Relaxed structures: YbHg2

Films of YbHg2 were cut with (11-20) or (10-11) faces. Each has the bulk's composition, and bare surfaces. The in-plane lattice was held at the bulk's, and all atoms relaxed.

YbHg2 (P6/mmm), relaxed in PBEsol:
{"group": "P6/mmm", "cell": {"a": 4.88, "c": 3.392}, "sites": [["Hg", "2d", "1/3", "2/3", 0.5], ["Yb", "1a", 0, 0, 0]]}

The (11-20) surface of YbHg2 (P6/mmm), 9.7 Å film, relaxed in r2SCAN:
12
Lattice="3.4743 0 0 0 8.512 0 0 0 20.3002" pbc="T T F"
Hg 1.737 1.469 6.229
Hg 1.737 7.043 6.229
Yb 0 4.256 6.677
Yb 0 0 8.7
Hg 1.737 2.818 8.928
Hg 1.737 5.694 8.928
Hg 1.737 1.438 11.372
Hg 1.737 7.074 11.372
Yb 0 4.256 11.6
Yb 0 0 13.623
Hg 1.737 2.787 14.071
Hg 1.737 5.725 14.071

The (11-20) surface of YbHg2 (P6/mmm), 9.7 Å film, relaxed in PBEsol:
12
Lattice="3.3913 0 0 0 8.4529 0 0 0 20.3002" pbc="T T F"
Hg 1.696 1.45 6.307
Hg 1.696 7.003 6.307
Yb 0 4.226 6.688
Yb 0 0 8.754
Hg 1.696 2.806 8.94
Hg 1.696 5.647 8.94
Hg 1.696 1.421 11.36
Hg 1.696 7.032 11.36
Yb 0 4.226 11.546
Yb 0 0 13.612
Hg 1.696 2.777 13.993
Hg 1.696 5.676 13.993

The (10-11) surface of YbHg2 (P6/mmm), 10.6 Å film, relaxed in r2SCAN:
12
Lattice="6.0187 0.0046 0 -2.0098 4.4847 0 0 0 21.8579" pbc="T T F"
Hg 4.878 2.186 6.486
Yb 2.097 3.632 6.848
Hg 1.038 0.465 7.275
Hg 3.077 1.379 9.06
Yb 0.136 2.754 9.655
Hg 3.121 4.091 9.932
Hg 0.95 0.426 11.926
Yb 3.935 1.764 12.203
Hg 0.995 3.138 12.798
Hg 3.033 4.052 14.583
Yb 1.974 0.885 15.01
Hg -0.807 2.331 15.371

The (10-11) surface of YbHg2 (P6/mmm), 10.6 Å film, relaxed in PBEsol:
12
Lattice="5.9428 -0.0108 0 -1.9958 4.4535 0 0 0 21.8579" pbc="T T F"
Hg 4.756 2.131 6.593
Yb 1.986 3.564 6.908
Hg 0.965 0.433 7.344
Hg 3 1.344 9.098
Yb 0.094 2.716 9.673
Hg 3.042 4.037 9.962
Hg 0.966 0.433 11.895
Yb 3.914 1.754 12.184
Hg 1.008 3.126 12.76
Hg 3.043 4.038 14.514
Yb 2.022 0.906 14.95
Hg -0.747 2.339 15.265
